Relaxed structures: In3NAsSb

In In3NAsSb, a fraction x of the As atoms was replaced by P. Every composition used one cell of 12 atoms with 2 of these sites, and the atoms and the lattice relaxed.

In3NAsSb (Cm), relaxed in PBEsol:
{"group": "Cm", "cell": {"a": 7.055, "b": 4.097, "c": 10.535, "beta": 90.14}, "sites": [["As", "2a", 0.333, 0, 0.6467], ["In", "2a", 0.1668, 0.5, 0.5466], ["In", "2a", 0.3344, 0, 0.8914], ["In", "2a", 0.4996, 0.5, 0.299], ["N", "2a", 0.1667, 0.5, 0.3417], ["Sb", "2a", 0.4995, 0.5, 0.0245]]}

In3NAsSb (Cm), relaxed in r2SCAN:
{"group": "Cm", "cell": {"a": 7.123, "b": 4.128, "c": 10.527, "beta": 90.08}, "sites": [["As", "2a", 0.3329, 0, 0.6465], ["In", "2a", 0.1666, 0.5, 0.5478], ["In", "2a", 0.3346, 0, 0.8924], ["In", "2a", 0.4994, 0.5, 0.2979], ["N", "2a", 0.1666, 0.5, 0.3424], ["Sb", "2a", 0.5, 0.5, 0.023]]}

In3NAsSb (Cm), relaxed in HSE06:
{"group": "Cm", "cell": {"a": 7.11, "b": 4.128, "c": 10.5, "beta": 90.13}, "sites": [["As", "2a", 0.3326, 0, 0.6466], ["In", "2a", 0.1664, 0.5, 0.5479], ["In", "2a", 0.3352, 0, 0.8932], ["In", "2a", 0.499, 0.5, 0.2969], ["N", "2a", 0.1666, 0.5, 0.3426], ["Sb", "2a", 0.0002, 0, 0.0228]]}

In3NAsSb (Cm), relaxed in HSEsol:
{"group": "Cm", "cell": {"a": 7.022, "b": 4.079, "c": 10.42, "beta": 90.16}, "sites": [["As", "2a", 0.3326, 0, 0.6469], ["In", "2a", 0.1665, 0.5, 0.5474], ["In", "2a", 0.3352, 0, 0.8928], ["In", "2a", 0.4991, 0.5, 0.2972], ["N", "2a", 0.1665, 0.5, 0.342], ["Sb", "2a", 0.0002, 0, 0.0237]]}

In6N2AsPSb2 (Cm), relaxed in r2SCAN:
{"group": "Cm", "cell": {"a": 22.115, "b": 4.097, "c": 7.069, "beta": 108.55}, "sites": [["As", "2a", 0.3239, 0, 0.9903], ["In", "2a", 0.149, 0, 0.149], ["In", "2a", 0.15, 0.5, 0.651], ["In", "2a", 0.2751, 0.5, 0.1132], ["In", "2a", 0.2754, 0, 0.6039], ["In", "2a", 0.4415, 0.5, 0.6052], ["In", "2a", 0.4472, 0, 0.1146], ["N", "2a", 0.172, 0.5, 0.0067], ["N", "2a", 0.1721, 0, 0.5043], ["P", "2a", 0.3217, 0.5, 0.4893], ["Sb", "2a", 0.011, 0.5, 0.5168], ["Sb", "2a", 0.0112, 0, 0.0059]]}

In6N2AsPSb2 (Cm), relaxed in HSE06:
{"group": "Cm", "cell": {"a": 22.066, "b": 4.093, "c": 7.053, "beta": 108.5}, "sites": [["As", "2a", 0.3241, 0, 0.9906], ["In", "2a", 0.1486, 0, 0.1488], ["In", "2a", 0.1496, 0.5, 0.6511], ["In", "2a", 0.2751, 0.5, 0.1132], ["In", "2a", 0.2754, 0, 0.604], ["In", "2a", 0.4417, 0.5, 0.6048], ["In", "2a", 0.4475, 0, 0.1146], ["N", "2a", 0.1721, 0.5, 0.0068], ["N", "2a", 0.1722, 0, 0.5046], ["P", "2a", 0.3217, 0.5, 0.4894], ["Sb", "2a", 0.0109, 0.5, 0.5167], ["Sb", "2a", 0.0112, 0, 0.0055]]}

In6N2AsPSb2 (Cm), relaxed in HSEsol:
{"group": "Cm", "cell": {"a": 21.886, "b": 4.047, "c": 6.969, "beta": 108.41}, "sites": [["As", "2a", 0.3243, 0, 0.9909], ["In", "2a", 0.1487, 0, 0.1488], ["In", "2a", 0.1497, 0.5, 0.6511], ["In", "2a", 0.2749, 0.5, 0.1128], ["In", "2a", 0.2751, 0, 0.604], ["In", "2a", 0.4415, 0.5, 0.6043], ["In", "2a", 0.4475, 0, 0.1145], ["N", "2a", 0.1718, 0, 0.5045], ["N", "2a", 0.1718, 0.5, 0.0064], ["P", "2a", 0.3217, 0.5, 0.4896], ["Sb", "2a", 0.0114, 0.5, 0.5176], ["Sb", "2a", 0.0117, 0, 0.0055]]}

In3NPSb (Cm), relaxed in PBEsol:
{"group": "Cm", "cell": {"a": 6.954, "b": 4.036, "c": 10.434, "beta": 90.12}, "sites": [["In", "2a", 0.1669, 0.5, 0.5525], ["In", "2a", 0.3342, 0, 0.8841], ["In", "2a", 0.4998, 0.5, 0.3007], ["N", "2a", 0.1667, 0.5, 0.345], ["P", "2a", 0.3331, 0, 0.6449], ["Sb", "2a", 0.4994, 0.5, 0.0229]]}

In3NPSb (Cm), relaxed in r2SCAN:
{"group": "Cm", "cell": {"a": 7.015, "b": 4.069, "c": 10.438, "beta": 90.11}, "sites": [["In", "2a", 0.1667, 0.5, 0.5531], ["In", "2a", 0.3345, 0, 0.8851], ["In", "2a", 0.4995, 0.5, 0.2999], ["N", "2a", 0.1665, 0.5, 0.3455], ["P", "2a", 0.333, 0, 0.6449], ["Sb", "2a", 0.4997, 0.5, 0.0215]]}

In3NPSb (Cm), relaxed in HSE06:
{"group": "Cm", "cell": {"a": 6.995, "b": 4.063, "c": 10.423, "beta": 90.15}, "sites": [["In", "2a", 0.1666, 0.5, 0.5531], ["In", "2a", 0.3351, 0, 0.8854], ["In", "2a", 0.4993, 0.5, 0.2993], ["N", "2a", 0.1665, 0.5, 0.3458], ["P", "2a", 0.3328, 0, 0.645], ["Sb", "2a", 0.4998, 0.5, 0.0215]]}

In3NPSb (Cm), relaxed in HSEsol:
{"group": "Cm", "cell": {"a": 6.917, "b": 4.019, "c": 10.342, "beta": 90.16}, "sites": [["In", "2a", 0.1666, 0.5, 0.5526], ["In", "2a", 0.3352, 0, 0.8853], ["In", "2a", 0.4993, 0.5, 0.2994], ["N", "2a", 0.1664, 0.5, 0.3452], ["P", "2a", 0.3327, 0, 0.6452], ["Sb", "2a", 0.4999, 0.5, 0.0224]]}
